Relaxed structures: KCdF3

Hydrostatic pressure was applied to KCdF3. The atoms and the lattice relaxed at each pressure.

KCdF3 (Pm-3m), unstable to distortion according to a learned potential, relaxed in r2SCAN (our DFT code):
{"group": "Pm-3m", "cell": {"a": 4.386}, "sites": [["Cd", "1b", 0.5, 0.5, 0.5], ["F", "3c", 0, 0.5, 0.5], ["K", "1a", 0, 0, 0]]}

KCdF3 (Pm-3m), unstable to distortion according to a learned potential, relaxed in LDA (our DFT code):
{"group": "Pm-3m", "cell": {"a": 4.304}, "sites": [["Cd", "1b", 0.5, 0.5, 0.5], ["F", "3c", 0, 0.5, 0.5], ["K", "1a", 0, 0, 0]]}

KCdF3 (Pm-3m), at 3 GPa, relaxed in r2SCAN (our DFT code):
{"group": "Pm-3m", "cell": {"a": 4.326}, "sites": [["Cd", "1b", 0.5, 0.5, 0.5], ["F", "3c", 0, 0.5, 0.5], ["K", "1a", 0, 0, 0]]}

KCdF3 (Pm-3m), at 3 GPa, relaxed in PBEsol (GPAW):
{"group": "Pm-3m", "cell": {"a": 4.318}, "sites": [["Cd", "1b", 0.5, 0.5, 0.5], ["F", "3c", 0, 0.5, 0.5], ["K", "1a", 0, 0, 0]]}

KCdF3 (Pm-3m), at 3 GPa, relaxed in LDA (our DFT code):
{"group": "Pm-3m", "cell": {"a": 4.252}, "sites": [["Cd", "1b", 0.5, 0.5, 0.5], ["F", "3c", 0, 0.5, 0.5], ["K", "1a", 0, 0, 0]]}

KCdF3 (Pm-3m), at 6 GPa, relaxed in r2SCAN (our DFT code):
{"group": "Pm-3m", "cell": {"a": 4.276}, "sites": [["Cd", "1b", 0.5, 0.5, 0.5], ["F", "3c", 0, 0.5, 0.5], ["K", "1a", 0, 0, 0]]}

KCdF3 (Pm-3m), at 6 GPa, relaxed in PBEsol (GPAW):
{"group": "Pm-3m", "cell": {"a": 4.268}, "sites": [["Cd", "1b", 0.5, 0.5, 0.5], ["F", "3c", 0, 0.5, 0.5], ["K", "1a", 0, 0, 0]]}

KCdF3 (Pm-3m), at 6 GPa, relaxed in LDA (our DFT code):
{"group": "Pm-3m", "cell": {"a": 4.207}, "sites": [["Cd", "1b", 0.5, 0.5, 0.5], ["F", "3c", 0, 0.5, 0.5], ["K", "1a", 0, 0, 0]]}

KCdF3 (Pm-3m), at 12 GPa, relaxed in r2SCAN (our DFT code):
{"group": "Pm-3m", "cell": {"a": 4.196}, "sites": [["Cd", "1b", 0.5, 0.5, 0.5], ["F", "3c", 0, 0.5, 0.5], ["K", "1a", 0, 0, 0]]}

KCdF3 (Pm-3m), at 12 GPa, relaxed in PBEsol (GPAW):
{"group": "Pm-3m", "cell": {"a": 4.187}, "sites": [["Cd", "1b", 0.5, 0.5, 0.5], ["F", "3c", 0, 0.5, 0.5], ["K", "1a", 0, 0, 0]]}

KCdF3 (Pm-3m), at 12 GPa, relaxed in LDA (our DFT code):
{"group": "Pm-3m", "cell": {"a": 4.135}, "sites": [["Cd", "1b", 0.5, 0.5, 0.5], ["F", "3c", 0, 0.5, 0.5], ["K", "1a", 0, 0, 0]]}
